Magnetic moments of V2Co2O3F9 (C2)

The starting structure is that of V4O3F9 (C2), with the V on one of its sites replaced by Co.

Method
VASP relaxed the atoms and the lattice in PBE+U, with PBE PAW potentials (O, F, V_pv, Co), a 520 eV cutoff, Gaussian smearing of 0.05 eV, U = 3.25 eV on V d, U = 3.32 eV on Co d and 5×5×3 k-points along the computed cell's own vectors. r2SCAN was run once at that geometry, with no U, from the same starting spins. The spins are collinear and spin–orbit coupling is left out, so no moment has an orbital part. An atom's moment is the part within a sphere round it, so the atoms' moments needn't add up to the cell's. In a test, such moments on V to Ni lay typically 0.2 to 0.4 μB from measured ordered moments. In a test, a search of spin orders like the one below ended with antiparallel spins for three in four known antiferromagnets, and with parallel ones for seven in eight ferromagnets.

Computing times, on virtual CPUs of a shared Intel Xeon server
Method | k-points | Work | Runs | Total CPU time
PBE+U (VASP) | 5×5×3 | 1 cell of 16 atoms, relaxed | 14 | 17 h
r2SCAN (VASP) | 5×5×3 | 1 cell of 16 atoms, fixed geometry | 1 | 2.4 h
A total includes any relaxation, mostly from another method's geometry, and further runs for band edges, spin states, other properties or references, whose cells and meshes can differ.

In a metal, r2SCAN tends to overstate moments. The PBE+U formation energy is against the pure elements, each relaxed by the same method but with no U on V or Co. It includes the fitted corrections of Wang et al. (2021) that the Materials Project uses: −0.687 eV for each O, −0.462 eV for each F, −1.700 eV for each V and −1.638 eV for each Co. In a test on known compounds, such values lay typically 0.05 eV per atom from measured enthalpies, and over 0.18 in one case of ten. It doesn't show whether the crystal is stable against other compounds.

Results
Net spin moment of the 16-atom cell: PBE+U gives 7.00 μB, r2SCAN gives 7.00 μB
Formation energy: PBE+U gives −2.464 eV/atom
Volume: PBE+U gives 13.37 Å³ per atom

In PBE+U the state given has parallel spins, and no gap or one of under 0.1 eV. Its spins started with sizes of 3 μB on V and 4 μB on Co. The crystal was first relaxed from a start with parallel spins, and one other pattern of signs was then tried at that geometry. The first state is the one given. The other had antiparallel spins that cancel, and lay 104 meV per atom of Co above it. An order that wasn't tried may lie lower. The same was done from low starting moments on Co, which ended 112 meV per atom higher, with up to 0.5 μB on Co. The relaxation kept the symmetry of the atoms and their starting spins. Any distortions of under 0.02 Å were then averaged out.

Structure
The crystal is monoclinic, C2 (No. 5), with a = 9.259 Å, b = 5.299 Å, c = 9.097 Å, β = 106.6°. These and the sites are of the conventional cell, and the computed one has 16 atoms.

Element | Site | Position | Spin moment in PBE+U (μB) | Spin moment in r2SCAN (μB)
O | 2b | 0, 0.6870, 1/2 | 0.00 | 0.01
O | 4c | 0.0046, 0.8418, 0.2231 | 0.03 | 0.05
F | 4c | 0.0018, 0.3472, 0.7067 | 0.04 | 0.04
F | 4c | 0.2579, 0.0302, 0.7415 | 0.04 | 0.04
F | 4c | 0.2476, 0.3694, 0.5390 | 0.00 | 0.00
F | 4c | 0.2347, 0.9089, 0.0436 | 0.17 | 0.18
F | 2a | 0, 0.2478, 0 | 0.15 | 0.17
V | 4c | 0.1010, 0.6538, 0.3589 | 0.04 | 0.02
Co | 4c | 0.3699, 0.6313, 0.1185 | 3.07 | 3.04